Relaxed structures: IrO2

In IrO2, one O atom in 16 was replaced by N, F or P. All runs used one cell of 24 atoms, in which the atoms and the lattice relaxed.

N substituting for O in IrO2 (Pa-3), 1 in 16, relaxed in r2SCAN (VASP):
{"group": "R3", "cell": {"a": 6.925, "c": 16.996}, "sites": [["Ir", "3a", 0, 0, 0.5003], ["Ir", "3a", 0, 0, 0.9987], ["Ir", "9b", 0.1666, 0.334, 0.3337], ["Ir", "9b", 0.1704, 0.8281, 0.8336], ["N", "3a", 0, 0, 0.1746], ["O", "3a", 0, 0, 0.3237], ["O", "3a", 0, 0, 0.6748], ["O", "3a", 0, 0, 0.8259], ["O", "9b", 0.0321, 0.2662, 0.442], ["O", "9b", 0.0349, 0.269, 0.9416], ["O", "9b", 0.1004, 0.6992, 0.2256], ["O", "9b", 0.1006, 0.7003, 0.7242]]}

F substituting for O in IrO2 (Pa-3), 1 in 16, relaxed in r2SCAN (VASP):
{"group": "R3", "cell": {"a": 6.981, "c": 16.907}, "sites": [["F", "3a", 0, 0, 0.8238], ["Ir", "3a", 0, 0, 0.5003], ["Ir", "3a", 0, 0, 0.9982], ["Ir", "9b", 0.0002, 0.5001, 0.0001], ["Ir", "9b", 0.1709, 0.3444, 0.8328], ["O", "3a", 0, 0, 0.1806], ["O", "3a", 0, 0, 0.3267], ["O", "3a", 0, 0, 0.6749], ["O", "9b", 0.0353, 0.7662, 0.9409], ["O", "9b", 0.0371, 0.7672, 0.4427], ["O", "9b", 0.1021, 0.3992, 0.2248], ["O", "9b", 0.1024, 0.4034, 0.724]]}

P substituting for O in IrO2 (Pa-3), 1 in 16, relaxed in r2SCAN (VASP):
{"group": "R3", "cell": {"a": 7.144, "c": 16.589}, "sites": [["Ir", "3a", 0, 0, 0.5021], ["Ir", "3a", 0, 0, 0.9982], ["Ir", "9b", 0.0085, 0.5042, 0.0008], ["Ir", "9b", 0.1713, 0.3426, 0.8325], ["O", "3a", 0, 0, 0.1805], ["O", "3a", 0, 0, 0.3237], ["O", "3a", 0, 0, 0.6944], ["O", "9b", 0.0216, 0.765, 0.4425], ["O", "9b", 0.0343, 0.7645, 0.9421], ["O", "9b", 0.0984, 0.3994, 0.2255], ["O", "9b", 0.1006, 0.4058, 0.7229], ["P", "3a", 0, 0, 0.8018]]}
